Relaxed structures: Hf2FeSi

The crystal structure of Hf2FeSi was changed from Cmcm to Pmmn, Amm2 or I-4m2. The composition was held, and the atoms and the lattice relaxed within each structure's symmetry.

Hf2FeSi (Cmcm), spin-polarized, relaxed in HSE06 (doubtful):
{"group": "Cmcm", "cell": {"a": 3.528, "b": 19.288, "c": 4.028}, "sites": [["Fe", "4c", 0, 0.4369, 0.75], ["Hf", "4c", 0, 0.0599, 0.75], ["Hf", "4c", 0, 0.301, 0.25], ["Si", "4c", 0, 0.1585, 0.25]]}

Hf2FeSi (Pmmn), spin-polarized, relaxed in PBEsol:
{"group": "Pmmn", "origin": 2, "cell": {"a": 3.492, "b": 3.789, "c": 9.8}, "sites": [["Fe", "2a", 0.25, 0.25, 0.1739], ["Hf", "2a", 0.25, 0.25, 0.8963], ["Hf", "2b", 0.25, 0.75, 0.6064], ["Si", "2b", 0.25, 0.75, 0.3232]]}

Hf2FeSi (Pmmn), spin-polarized, relaxed in HSE06 (doubtful):
{"group": "Pmmn", "origin": 2, "cell": {"a": 3.614, "b": 3.847, "c": 10.144}, "sites": [["Fe", "2a", 0.25, 0.25, 0.1686], ["Hf", "2a", 0.25, 0.25, 0.8895], ["Hf", "2b", 0.25, 0.75, 0.599], ["Si", "2b", 0.25, 0.75, 0.3261]]}

Hf2FeSi (Amm2), relaxed in PBEsol:
{"group": "Amm2", "cell": {"a": 3.771, "b": 3.518, "c": 9.795}, "sites": [["Fe", "2a", 0, 0, 0.7286], ["Hf", "2a", 0, 0, 0.9999], ["Hf", "2b", 0.5, 0, 0.2894], ["Si", "2b", 0.5, 0, 0.5751]]}

Hf2FeSi (Amm2), relaxed in HSE06 (doubtful: the cells may be in different spin or electronic states, so their differences needn't come from the stated change):
{"group": "Amm2", "cell": {"a": 3.936, "b": 3.417, "c": 9.907}, "sites": [["Fe", "2a", 0, 0, 0.7328], ["Hf", "2a", 0, 0, 0.997], ["Hf", "2b", 0.5, 0, 0.2897], ["Si", "2b", 0.5, 0, 0.5735]]}

Hf2FeSi (I-4m2), unstable to distortion according to a learned potential, relaxed in PBEsol:
{"group": "I-4m2", "cell": {"a": 3.63, "c": 19.694}, "sites": [["Fe", "4e", 0, 0, 0.3357], ["Hf", "4e", 0, 0, 0.1966], ["Hf", "4f", 0, 0.5, 0.052], ["Si", "4f", 0, 0.5, 0.5884]]}

Hf2FeSi (I-4m2), unstable to distortion according to a learned potential, relaxed in HSE06 (doubtful: the cells may be in different spin or electronic states, so their differences needn't come from the stated change):
{"group": "I-4m2", "cell": {"a": 3.643, "c": 19.993}, "sites": [["Fe", "4e", 0, 0, 0.3362], ["Hf", "4e", 0, 0, 0.1982], ["Hf", "4f", 0, 0.5, 0.0518], ["Si", "4f", 0, 0.5, 0.5879]]}
